Relaxed structures: Cs2O

The crystal structure of Cs2O was changed from R-3m to Pnma or Pnnm. The composition was held, and the atoms and the lattice relaxed within each structure's symmetry.

Cs2O (Pnma), relaxed in r2SCAN (doubtful):
{"group": "Pnma", "cell": {"a": 6.975, "b": 5.408, "c": 9.855}, "sites": [["Cs", "4c", 0.0064, 0.25, 0.1332], ["Cs", "4c", 0.0966, 0.25, 0.6174], ["O", "4c", 0.2013, 0.25, 0.8962]]}

Cs2O (Pnma), relaxed in PBEsol:
{"group": "Pnma", "cell": {"a": 6.832, "b": 5.352, "c": 9.805}, "sites": [["Cs", "4c", 0.007, 0.25, 0.1314], ["Cs", "4c", 0.0915, 0.25, 0.6195], ["O", "4c", 0.194, 0.25, 0.893]]}
